Crystal record: NaInH4 (R-3m)

This crystal was derived from NaScF4 (R-3m; itself made from CaF2 by substitution) by replacing Sc by In, then replacing F by H.

Method
We optimised the atoms and lattice with plane-wave PBEsol in VASP, keeping the symmetry. We then ran MS2 (GPAW) on the result. For comparison we relaxed it with PBEsol+D3(BJ) (GPAW).

Computing times, on virtual CPUs of a shared server
Method | k-points | One run
PBEsol (VASP) | 14×14×14 | not given
PBEsol+D3(BJ) (GPAW) | 14×14×14 | 1.7 min on 4 CPUs
MS2 (GPAW) | 14×14×14 | 7.2 min on 8 CPUs
One run is the wall time to compute the 6-atom cell from scratch, at fixed geometry with those k-points, plus any analysis of its bands, orbitals and charges, which differs between methods.

A machine-learned potential finds that this structure, once disturbed, distorts and gains at least 191 meV per atom. The density of states is a broadened average over interpolated bands, and can be 20% or more from the value at the Fermi level itself.

Properties
Method | Band gap (eV) | Formation energy (eV/atom) | Volume per atom (Å³) | Density of states at E_F (states/eV per atom)
PBEsol | 0.00 | 0.202 | 11.17 | 0.12
MS2 | 0.15 | n/a | n/a | n/a
PBEsol+D3(BJ) | 0.00 | 0.170 | 10.60 | 0.11

It has no band gap in PBEsol, and the states at the Fermi level are mainly H s and In s.

Stability
In PBEsol it is unstable against its elements.

Structure
The crystal is trigonal (R-3m). Its primitive cell in JSON:
{"lattice_angstrom": [[-3.8189, 0.0, 0.0], [1.9094, 3.3072, 0.0], [1.9094, -1.1024, -5.306]], "species": ["H", "H", "H", "H", "Na", "In"], "fractional": [[0.6967, 0.8484, 0.5451], [0.228, 0.614, 0.842], [0.772, 0.386, 0.158], [0.3033, 0.1516, 0.4549], [0.0, 0.0, 0.0], [0.0, 0.5, 0.5]]}